Nb3PS6 (P21/m)

This crystal was derived from Sb3AsS6 (P21/m) by replacing Sb by Nb, then replacing As by P.

Method
VASP relaxed the cell in r2SCAN, with PBE PAW potentials (P, S, Nb_sv), a 450 eV cutoff, Gaussian smearing of 0.1 eV. A copy was also relaxed with PBEsol (VASP).

Computing times, on virtual CPUs of a shared Intel Xeon server
Method | k-points | One run
r2SCAN (VASP) | 3×9×3 | not given
r2SCAN (GPAW) | 3×9×3 | 24 min on 8 CPUs
PBEsol (VASP) | 3×9×3 | not given
MVS (VASP) | 3×9×3 | not given
One run is the wall time to compute the 20-atom cell from scratch, at fixed geometry with those k-points, plus any analysis of its bands, orbitals and charges, which differs between methods.

A machine-learned potential finds that this structure, once disturbed, distorts and gains at least 7 meV per atom. The formation energy's elemental references include orthorhombic P and the S8 molecule. The density of states is a broadened average over interpolated bands, and can be 20% or more from the value at the Fermi level itself. The k-mesh alone can make changes of about 3% in the density of states, so its trend here is hardly resolved.

Structure
The crystal is monoclinic (P21/m). Its primitive cell in fractional coordinates:
a, b, c = 10.259, 3.478, 11.038 Å; α, β, γ = 90°, 108.92°, 90°
S 0.0561 0.75 0.3605
S 0.9439 0.25 0.6395
S 0.126 0.75 0.9216
S 0.874 0.25 0.0784
S 0.2597 0.75 0.6863
S 0.7403 0.25 0.3137
S 0.4968 0.75 0.1592
S 0.5032 0.25 0.8408
S 0.6263 0.75 0.4962
S 0.3737 0.25 0.5038
S 0.755 0.75 0.7938
S 0.245 0.25 0.2062
P 0.6406 0.75 0.9203
P 0.3594 0.25 0.0797
Nb 0.0483 0.75 0.1104
Nb 0.9516 0.25 0.8896
Nb 0.498 0.75 0.6614
Nb 0.502 0.25 0.3386
Nb 0.8769 0.75 0.469
Nb 0.1231 0.25 0.531

Properties
Property | Method and value
Formation energy (eV/atom) | r2SCAN gives −0.861, PBEsol gives −0.831
Volume per atom (Å³) | r2SCAN gives 18.63, PBEsol gives 17.39
Density of states within 0.4 eV of E_F (states/eV per atom) | r2SCAN gives 0.42, PBEsol gives 0.42

It has no band gap in r2SCAN, and the states at the Fermi level are mainly Nb d. The tight-binding model GFN1-xTB disagrees on the density of states within 0.4 eV of E_F, giving 0.83 states/eV per atom.

Stability
At 0 K, the machine-learned potential PET-MAD-S 1.6 finds it unstable, with imaginary vibration at the zone centre (down to 259i cm⁻¹).